Relaxed structures: Sc2WMo

In Sc2WMo, every Sc atom was replaced by Mg, Zr, Er or Lu. Each began in the structure of Sc2WMo, and the atoms and the lattice relaxed within its symmetry.

Sc2WMo (P4mm), relaxed in PBEsol (VASP):
{"group": "P4mm", "cell": {"a": 3.193, "c": 7.482}, "sites": [["Mo", "1b", 0.5, 0.5, 0.7691], ["Sc", "1a", 0, 0, 0.9994], ["Sc", "1b", 0.5, 0.5, 0.3444], ["W", "1a", 0, 0, 0.5821]]}

Sc2WMo (P4mm), relaxed in WC (GPAW):
{"group": "P4mm", "cell": {"a": 3.196, "c": 7.473}, "sites": [["Mo", "1b", 0.5, 0.5, 0.7694], ["Sc", "1a", 0, 0, 0.0002], ["Sc", "1b", 0.5, 0.5, 0.3436], ["W", "1a", 0, 0, 0.5819]]}

Sc2WMo (P4mm), relaxed in BEEF-vdW (VASP):
{"group": "P4mm", "cell": {"a": 3.235, "c": 7.538}, "sites": [["Mo", "1b", 0.5, 0.5, 0.7695], ["Sc", "1a", 0, 0, 0.0005], ["Sc", "1b", 0.5, 0.5, 0.3433], ["W", "1a", 0, 0, 0.5818]]}

Mg2WMo (P4mm), relaxed in PBEsol (VASP):
{"group": "P4mm", "cell": {"a": 3.248, "c": 6.84}, "sites": [["Mg", "1a", 0, 0, 0.0291], ["Mg", "1b", 0.5, 0.5, 0.3176], ["Mo", "1b", 0.5, 0.5, 0.7604], ["W", "1a", 0, 0, 0.5879]]}

Mg2WMo (P4mm), relaxed in WC (GPAW):
{"group": "P4mm", "cell": {"a": 3.252, "c": 6.843}, "sites": [["Mg", "1a", 0, 0, 0.0291], ["Mg", "1b", 0.5, 0.5, 0.3177], ["Mo", "1b", 0.5, 0.5, 0.7607], ["W", "1a", 0, 0, 0.5877]]}

Mg2WMo (P4mm), relaxed in BEEF-vdW (VASP):
{"group": "P4mm", "cell": {"a": 3.285, "c": 6.867}, "sites": [["Mg", "1a", 0, 0, 0.0313], ["Mg", "1b", 0.5, 0.5, 0.3156], ["Mo", "1b", 0.5, 0.5, 0.7614], ["W", "1a", 0, 0, 0.5868]]}

Zr2WMo (P4mm), relaxed in PBEsol (VASP):
{"group": "P4mm", "cell": {"a": 3.199, "c": 7.204}, "sites": [["Mo", "1b", 0.5, 0.5, 0.7746], ["W", "1a", 0, 0, 0.577], ["Zr", "1a", 0, 0, 0.0242], ["Zr", "1b", 0.5, 0.5, 0.3193]]}

Zr2WMo (P4mm), relaxed in WC (GPAW):
{"group": "P4mm", "cell": {"a": 3.205, "c": 7.193}, "sites": [["Mo", "1b", 0.5, 0.5, 0.7747], ["W", "1a", 0, 0, 0.5762], ["Zr", "1a", 0, 0, 0.0244], ["Zr", "1b", 0.5, 0.5, 0.3197]]}

Zr2WMo (P4mm), relaxed in BEEF-vdW (VASP):
{"group": "P4mm", "cell": {"a": 3.239, "c": 7.325}, "sites": [["Mo", "1b", 0.5, 0.5, 0.7735], ["W", "1a", 0, 0, 0.578], ["Zr", "1a", 0, 0, 0.0235], ["Zr", "1b", 0.5, 0.5, 0.3201]]}

Lu2WMo (P4mm), relaxed in r2SCAN (VASP):
{"group": "P4mm", "cell": {"a": 3.281, "c": 8.011}, "sites": [["Lu", "1a", 0, 0, 0.9938], ["Lu", "1b", 0.5, 0.5, 0.3509], ["Mo", "1b", 0.5, 0.5, 0.7593], ["W", "1a", 0, 0, 0.5912]]}

Lu2WMo (P4mm), relaxed in PBEsol (VASP):
{"group": "P4mm", "cell": {"a": 3.241, "c": 7.917}, "sites": [["Lu", "1a", 0, 0, 0.9963], ["Lu", "1b", 0.5, 0.5, 0.3483], ["Mo", "1b", 0.5, 0.5, 0.7606], ["W", "1a", 0, 0, 0.5899]]}

Lu2WMo (P4mm), relaxed in WC (GPAW):
{"group": "P4mm", "cell": {"a": 3.245, "c": 7.911}, "sites": [["Lu", "1a", 0, 0, 0.997], ["Lu", "1b", 0.5, 0.5, 0.3476], ["Mo", "1b", 0.5, 0.5, 0.7607], ["W", "1a", 0, 0, 0.5898]]}

Lu2WMo (P4mm), relaxed in BEEF-vdW (VASP):
{"group": "P4mm", "cell": {"a": 3.295, "c": 8.026}, "sites": [["Lu", "1a", 0, 0, 0.9957], ["Lu", "1b", 0.5, 0.5, 0.3488], ["Mo", "1b", 0.5, 0.5, 0.76], ["W", "1a", 0, 0, 0.5906]]}

Lu2WMo (P4mm), held on the lattice of Sc2WMo, relaxed in r2SCAN (VASP):
{"group": "P4mm", "cell": {"a": 3.229, "c": 7.571}, "sites": [["Lu", "1a", 0, 0, 0.0037], ["Lu", "1b", 0.5, 0.5, 0.3399], ["Mo", "1b", 0.5, 0.5, 0.7656], ["W", "1a", 0, 0, 0.5859]]}

Lu2WMo (P4mm), held on the lattice of Sc2WMo, relaxed in PBEsol (VASP):
{"group": "P4mm", "cell": {"a": 3.193, "c": 7.482}, "sites": [["Lu", "1a", 0, 0, 0.0068], ["Lu", "1b", 0.5, 0.5, 0.3373], ["Mo", "1b", 0.5, 0.5, 0.767], ["W", "1a", 0, 0, 0.584]]}

Lu2WMo (P4mm), held on the lattice of Sc2WMo, relaxed in WC (GPAW):
{"group": "P4mm", "cell": {"a": 3.196, "c": 7.473}, "sites": [["Lu", "1a", 0, 0, 0.0074], ["Lu", "1b", 0.5, 0.5, 0.3367], ["Mo", "1b", 0.5, 0.5, 0.767], ["W", "1a", 0, 0, 0.584]]}

Lu2WMo (P4mm), held on the lattice of Sc2WMo, relaxed in BEEF-vdW (VASP):
{"group": "P4mm", "cell": {"a": 3.235, "c": 7.539}, "sites": [["Lu", "1a", 0, 0, 0.0069], ["Lu", "1b", 0.5, 0.5, 0.3371], ["Mo", "1b", 0.5, 0.5, 0.7667], ["W", "1a", 0, 0, 0.5844]]}
